Relaxed structures: PdNiCu2

Films of PdNiCu2 with (10-10) faces were cut to different thicknesses. Each has the bulk's composition, and bare surfaces. The in-plane lattice was held at the bulk's, and all atoms relaxed.

PdNiCu2 (R-3m), spin-polarized, relaxed in r2SCAN:
{"group": "R-3m", "cell": {"a": 2.611, "c": 24.843}, "sites": [["Cu", "6c", 0, 0, 0.2542], ["Ni", "3a", 0, 0, 0], ["Pd", "3b", 0, 0, 0.5]]}

The (10-10) surface of PdNiCu2 (R-3m), 4.5 Å film, spin-polarized, relaxed in PBEsol:
24
Lattice="2.5947 0 0 0 24.7513 0 0 0 16.7452" pbc="T T F"
Pd 1.297 3.733 6.261
Cu 1.297 22.744 6.642
Ni 1.297 16.414 6.826
Cu 0 1.792 7.25
Pd 0 20.631 7.173
Cu 1.297 10.044 7.325
Cu 1.297 5.985 7.35
Ni 0 8.02 7.431
Cu 0 14.466 7.35
Cu 1.297 18.551 7.96
Ni 1.297 24.653 7.998
Pd 1.297 12.417 8.117
Pd 0 4.084 8.628
Ni 0 16.599 8.748
Cu 0 22.701 8.785
Ni 1.297 8.48 9.315
Cu 1.297 2.035 9.395
Cu 0 6.457 9.42
Cu 0 10.516 9.395
Cu 1.297 14.709 9.495
Pd 1.297 20.621 9.572
Ni 0 0.087 9.919
Cu 0 18.508 10.103
Pd 0 12.768 10.484

The (10-10) surface of PdNiCu2 (R-3m), 4.5 Å film, spin-polarized, relaxed in r2SCAN (doubtful):
24
Lattice="2.6111 0 0 0 24.8426 0 0 0 16.7452" pbc="T T F"
Pd 1.306 3.715 6.215
Cu 1.306 22.844 6.641
Ni 1.306 16.473 6.79
Cu 0 1.787 7.244
Pd 0 20.718 7.155
Cu 1.306 5.981 7.304
Cu 0 14.518 7.343
Ni 0 8.031 7.417
Cu 1.306 10.085 7.362
Cu 1.306 18.632 7.951
Ni 1.306 24.735 8.02
Pd 1.306 12.47 8.136
Pd 0 4.092 8.609
Ni 0 16.669 8.725
Cu 0 22.772 8.794
Ni 1.306 8.53 9.328
Cu 1.306 2.043 9.402
Cu 0 6.477 9.383
Cu 0 10.581 9.441
Cu 1.306 14.774 9.501
Pd 1.306 20.686 9.59
Ni 0 0.089 9.956
Cu 0 18.561 10.104
Pd 0 12.847 10.531

The (10-10) surface of PdNiCu2 (R-3m), 5.2 Å film, spin-polarized, relaxed in PBEsol:
28
Lattice="2.5947 0 0 0 24.7513 0 0 0 17.4942" pbc="T T F"
Pd 1.297 3.871 6.436
Cu 1.297 10.062 6.508
Ni 1.297 16.515 6.784
Cu 1.297 22.816 6.843
Ni 0 8.145 7.234
Cu 0 14.521 7.191
Pd 0 20.667 7.424
Cu 0 1.882 7.486
Pd 1.297 12.375 7.642
Cu 1.297 6.152 7.762
Cu 1.297 18.551 8.122
Ni 1.297 0.001 8.287
Cu 0 10.265 8.566
Pd 0 4.125 8.747
Ni 0 16.501 8.747
Cu 0 22.737 8.928
Ni 1.297 8.249 9.208
Cu 1.297 14.451 9.373
Cu 1.297 2.098 9.733
Pd 1.297 20.627 9.852
Cu 0 6.368 10.008
Pd 0 12.335 10.07
Ni 0 0.105 10.26
Cu 0 18.48 10.303
Cu 1.297 10.186 10.651
Ni 1.297 16.487 10.71
Cu 1.297 22.94 10.986
Pd 1.297 4.38 11.059

The (10-10) surface of PdNiCu2 (R-3m), 5.2 Å film, spin-polarized, relaxed in r2SCAN (doubtful):
28
Lattice="2.6111 0 0 0 24.8426 0 0 0 17.4942" pbc="T T F"
Pd 1.306 3.879 6.409
Cu 1.306 10.108 6.52
Ni 1.306 16.577 6.772
Cu 1.306 22.939 6.833
Ni 0 8.164 7.182
Cu 0 14.573 7.182
Pd 0 20.762 7.386
Cu 0 1.887 7.475
Pd 1.306 12.424 7.647
Cu 1.306 6.168 7.76
Cu 1.306 18.636 8.113
Ni 1.306 0.01 8.32
Cu 0 10.304 8.58
Pd 0 4.14 8.747
Ni 0 16.562 8.747
Cu 0 22.819 8.914
Ni 1.306 8.271 9.174
Cu 1.306 14.488 9.381
Cu 1.306 2.113 9.734
Pd 1.306 20.699 9.847
Cu 0 6.394 10.019
Pd 0 12.361 10.109
Ni 0 0.117 10.312
Cu 0 18.551 10.312
Cu 1.306 10.184 10.661
Ni 1.306 16.546 10.722
Cu 1.306 23.016 10.974
Pd 1.306 4.402 11.085

The (10-10) surface of PdNiCu2 (R-3m), 6.0 Å film, spin-polarized, relaxed in PBEsol:
32
Lattice="2.5947 0 0 0 24.7513 0 0 0 18.2432" pbc="T T F"
Pd 1.297 3.981 6.467
Cu 1.297 22.817 6.651
Cu 1.297 10.076 6.775
Ni 1.297 16.412 6.86
Pd 0 20.634 7.075
Cu 0 1.919 7.328
Cu 0 14.439 7.256
Ni 0 8.15 7.414
Cu 1.297 6.168 7.934
Pd 1.297 12.331 7.904
Cu 1.297 18.539 7.991
Ni 1.297 24.748 8.104
Cu 0 22.755 8.726
Pd 0 4.113 8.799
Ni 0 16.571 8.815
Cu 0 10.236 8.858
Ni 1.297 8.18 9.428
Cu 1.297 14.515 9.385
Pd 1.297 20.638 9.444
Cu 1.297 1.996 9.517
Ni 0 0.003 10.139
Cu 0 6.212 10.252
Pd 0 12.42 10.339
Cu 0 18.583 10.309
Ni 1.297 16.602 10.829
Cu 1.297 22.832 10.915
Cu 1.297 10.312 10.987
Pd 1.297 4.117 11.168
Ni 0 8.339 11.384
Cu 0 14.675 11.468
Cu 0 1.935 11.593
Pd 0 20.77 11.776

The (10-10) surface of PdNiCu2 (R-3m), 6.0 Å film, spin-polarized, relaxed in r2SCAN (doubtful):
32
Lattice="2.6111 0 0 0 24.8426 0 0 0 18.2432" pbc="T T F"
Pd 1.306 3.989 6.439
Cu 1.306 22.908 6.64
Cu 1.306 10.113 6.762
Ni 1.306 16.493 6.837
Pd 0 20.716 7.047
Cu 0 1.927 7.327
Cu 0 14.512 7.263
Ni 0 8.176 7.392
Cu 1.306 6.187 7.932
Pd 1.306 12.39 7.883
Cu 1.306 18.618 7.991
Ni 1.306 -0.002 8.105
Cu 0 22.838 8.718
Pd 0 4.125 8.795
Cu 0 10.288 8.842
Ni 0 16.631 8.823
Ni 1.306 8.211 9.42
Cu 1.306 14.555 9.401
Pd 1.306 20.717 9.448
Cu 1.306 2.004 9.525
Ni 0 0.002 10.138
Cu 0 6.225 10.253
Cu 0 18.656 10.311
Pd 0 12.453 10.36
Ni 1.306 16.666 10.852
Cu 1.306 22.915 10.917
Cu 1.306 10.331 10.98
Pd 1.306 4.127 11.196
Ni 0 8.349 11.407
Cu 0 14.73 11.481
Cu 0 1.934 11.603
Pd 0 20.854 11.804

The (10-10) surface of PdNiCu2 (R-3m), 6.7 Å film, spin-polarized, relaxed in PBEsol:
36
Lattice="2.5947 0 0 0 24.7513 0 0 0 18.9923" pbc="T T F"
Pd 1.297 3.941 6.593
Cu 1.297 9.967 6.718
Cu 1.297 22.852 6.736
Ni 1.297 16.424 6.765
Pd 0 20.675 7.116
Cu 0 14.445 7.157
Cu 0 1.904 7.484
Ni 0 8.087 7.494
Pd 1.297 12.301 7.663
Cu 1.297 18.55 7.915
Cu 1.297 6.119 7.994
Ni 1.297 24.746 8.21
Ni 0 16.563 8.721
Cu 0 10.237 8.789
Cu 0 22.746 8.823
Pd 0 4.066 8.94
Cu 1.297 14.537 9.29
Ni 1.297 8.25 9.496
Pd 1.297 20.626 9.496
Cu 1.297 1.964 9.702
Pd 0 12.435 10.052
Cu 0 6.264 10.203
Cu 0 18.506 10.169
Ni 0 24.689 10.271
Ni 1.297 16.506 10.782
Cu 1.297 10.382 10.998
Cu 1.297 22.702 11.078
Pd 1.297 4.2 11.33
Ni 0 8.414 11.498
Cu 0 14.596 11.508
Cu 0 2.056 11.835
Pd 0 20.577 11.877
Ni 1.297 0.077 12.227
Cu 1.297 6.534 12.274
Cu 1.297 18.4 12.256
Pd 1.297 12.56 12.399

The (10-10) surface of PdNiCu2 (R-3m), 6.7 Å film, spin-polarized, relaxed in r2SCAN (doubtful):
36
Lattice="2.6111 0 0 0 24.8426 0 0 0 18.9923" pbc="T T F"
Pd 1.306 3.961 6.562
Cu 1.306 9.998 6.713
Cu 1.306 22.921 6.714
Ni 1.306 16.49 6.77
Pd 0 20.741 7.083
Cu 0 14.502 7.16
Cu 0 1.923 7.474
Ni 0 8.108 7.479
Pd 1.306 12.349 7.635
Cu 1.306 18.623 7.929
Cu 1.306 6.136 8.002
Ni 1.306 -0.002 8.18
Ni 0 16.627 8.741
Cu 0 10.28 8.781
Cu 0 22.826 8.798
Pd 0 4.08 8.94
Cu 1.306 14.591 9.301
Ni 1.306 8.281 9.496
Pd 1.306 20.702 9.496
Cu 1.306 1.971 9.692
Pd 0 12.481 10.052
Cu 0 6.282 10.212
Cu 0 18.578 10.195
Ni 0 24.777 10.251
Ni 1.306 16.564 10.812
Cu 1.306 10.426 10.991
Cu 1.306 22.782 11.063
Pd 1.306 4.212 11.358
Ni 0 8.453 11.513
Cu 0 14.638 11.518
Cu 0 2.06 11.832
Pd 0 20.663 11.909
Ni 1.306 0.072 12.222
Cu 1.306 6.563 12.28
Cu 1.306 18.483 12.279
Pd 1.306 12.6 12.431
